Orthorhombic DyV2B2 from first principles

The starting structure is that of PrOs2B2 (Fddd), with Pr replaced by Dy, and Os replaced by V.

Method
VASP relaxed the atoms and the lattice in PBE, with PBE PAW potentials (B, V_pv, Dy_3), a 520 eV cutoff, Gaussian smearing of 0.1 eV and 6×6×6 k-points along the computed cell's own vectors. The spins are collinear and spin–orbit coupling is left out, so no moment has an orbital part. An atom's moment is the part within a sphere round it, so the atoms' moments needn't add up to the cell's.

Computing times, on virtual CPUs of a shared server
Method | k-points | Work | Runs | Total CPU time
PBE (VASP) | 6×6×6 | 1 cell of 10 atoms, relaxed | 6 | 3.4 h
A total includes any relaxation, mostly from another method's geometry, and further runs for band edges, spin states, other properties or references, whose cells and meshes can differ.

The 4f electrons of Dy are frozen in the core, as in Dy³⁺, so no computed moment includes theirs. By Hund's rules the free ion has 10 μB, from spin and orbit together, and a crystal's field can lower that. The PBE formation energy is against the pure elements, each relaxed by the same method, and has no fitted corrections. In a test on known compounds, such values lay typically 0.05 eV per atom from measured enthalpies, and over 0.18 in one case of ten. It doesn't show whether the crystal is stable against other compounds.

Results
Property | Method and value
Net spin moment of the 10-atom cell, without the 4f electrons of Dy | PBE gives 0.00 μB
Formation energy | PBE gives −0.145 eV/atom
Volume | PBE gives 14.46 Å³ per atom

In PBE the state given has no atom with a moment of 0.1 μB or more, and no gap or one of under 0.1 eV. Its spins started with sizes of 2.5 μB on V. The crystal was first relaxed from a start with parallel spins, and two other patterns of signs were then tried at that geometry. Both ended with much the same moments as the first. An order that wasn't tried may lie lower. The relaxation kept the symmetry of the atoms and their starting spins. Any distortions of under 0.02 Å were then averaged out.

Structure
The crystal is orthorhombic, Fddd (No. 70, origin choice 1), with a = 6.683 Å, b = 9.272 Å, c = 9.335 Å. These and the sites are of the conventional cell, and the computed one has 10 atoms.

Element | Site | Position | Spin moment in PBE, without the 4f electrons of Dy (μB)
B | 16f | 0, 0.2933, 0 | 0.00
V | 16g | 0, 0, 0.3787 | 0.00
Dy | 8a | 0, 0, 0 | 0.00